Monoclinic Ba2SnTe3 from first principles

The starting structure is a calculated one from the Alexandria database (agm003414262).

The geometry is from HSE06 (our DFT code, 420 eV cutoff) under symmetry constraints. Single-point runs followed with r2SCAN+SOC (our DFT code). Values from r2SCAN (our DFT code) follow a separate relaxation.

Computing times, on virtual CPUs of a shared AMD EPYC server
Method | k-points | One run
HSE06 (our DFT code) | 5×5×3 | 78 s on 8 CPUs
r2SCAN (our DFT code) | 5×5×3 | 91 s on 2 CPUs
TM (VASP) | 5×5×3 | not given
r2SCAN+SOC (our DFT code) | 5×5×3 | 1.9 min on 4 CPUs
HISS (our DFT code) | 3×3×2 | 1.7 min on 2 CPUs
One run is the wall time to compute the 12-atom cell from scratch, at fixed geometry with those k-points, plus any analysis of its bands, orbitals and charges, which differs between methods. Semilocal runs correct the energies, forces and stresses of HISS (our DFT code) for a coarse k-mesh, and a single run's time leaves them out.

The crystal is monoclinic (C2/c). Its primitive cell in fractional coordinates:
a, b, c = 8.41, 8.41, 9.668 Å; α, β, γ = 106.71°, 106.71°, 48.87°
Sn 0.527 0.473 0.25
Sn 0.473 0.527 0.75
Te 0.9516 0.0484 0.25
Te 0.0484 0.9516 0.75
Te 0.6557 0.6547 0.5777
Te 0.3443 0.3453 0.4223
Te 0.3453 0.3443 0.9223
Te 0.6547 0.6557 0.0777
Ba 0.1682 0.1699 0.0845
Ba 0.8318 0.8301 0.9155
Ba 0.8301 0.8318 0.4155
Ba 0.1699 0.1682 0.5845

Ba has 6 Te at 3.46 to 3.52 Å; Sn has 5 Te at 2.95 to 3.31 Å.

At 0 K, PBEsol in our DFT code finds no imaginary vibration at the zone centre.

Property | HSE06 | r2SCAN | r2SCAN+SOC
Band gap (eV) | 2.28 | 2.04 | 1.93
Formation energy (eV/atom) | −1.417 | −1.459 | n/a
Volume per atom (Å³) | 40.73 | 41.09 | n/a